Trigonal MoCoNi from first principles

The starting structure is that of Mo (Fm-3m), with 1/3 of the Mo replaced by Ni and 1/3 of the Mo replaced by Co in one ordered arrangement.

The geometry is from PBEsol (VASP, 450 eV cutoff) under symmetry constraints. Values from the machine-learned potential PET-OMat-S follow a separate relaxation.

Computing times, on virtual CPUs of a shared server
Method | k-points | One run
PBEsol (VASP) | 16×16×6 | 3.5 min on 1 CPU
r2SCAN (VASP) | 16×16×6 | 3 min on 8 CPUs
PET-OMat-S | n/a | under 1 s on 1 CPU
One run is the wall time to compute the 3-atom cell from scratch, at fixed geometry with those k-points, plus any analysis of its bands, orbitals and charges, which differs between methods.

The plasma energy is the unscreened one, from the bands' slopes on the Fermi surface, which was sampled on a fine grid of its own, and not on the k-mesh. It is not the plasmon's energy, which is shifted by transitions between bands. Among metals that have been measured, Drude fits to optical data mostly come within 10% of such values for simple and noble metals. They are up to about 40% lower for transition metals and their compounds, and lower still for strongly correlated ones. The mean over directions is a root mean square, and can be far from the value in any one direction: here the values in the basal plane and along c differ by a factor of up to 1.9. Bulk MoCoNi was computed with parallel spins. At its relaxed geometry under PBEsol, the lower of two antiparallel starts ends within 15 meV per magnetic atom, so the true order is left open.

The crystal is trigonal (P3m1). Its primitive cell in POSCAR format:
MoCoNi
1.0
2.605 0 0
-1.3025 2.256 0
0 0 6.1998
Co Ni Mo
1 1 1
Direct
0.6667 0.3333 0.3272
0 0 0.0103
0.3333 0.6667 0.6626

Formation energy (eV/atom): PBEsol gives 0.204, PET-OMat-S gives 0.199
Spin moment per atom (μB): PBEsol gives 0.33
Volume per atom (Å³): PBEsol gives 12.15, PET-OMat-S gives 12.59
Drude plasma energy (mean over directions), in eV: PBEsol gives 5.64

It has no band gap in PBEsol, and the states at the Fermi level are mainly Co d, Ni d and Mo d. In Quantum ESPRESSO, PBEsol gives a spin moment per atom of 0.40 μB. With 21×21×8 k-points in place of 16×16×6, PBEsol gives a spin moment per atom of 0.30 μB. r2SCAN in the program VASP disagrees on the spin moment per atom, giving 0.66 μB.

At 0 K, PET-OMat-S finds no imaginary vibration in a supercell of 48 atoms. In PBEsol it is unstable against its elements.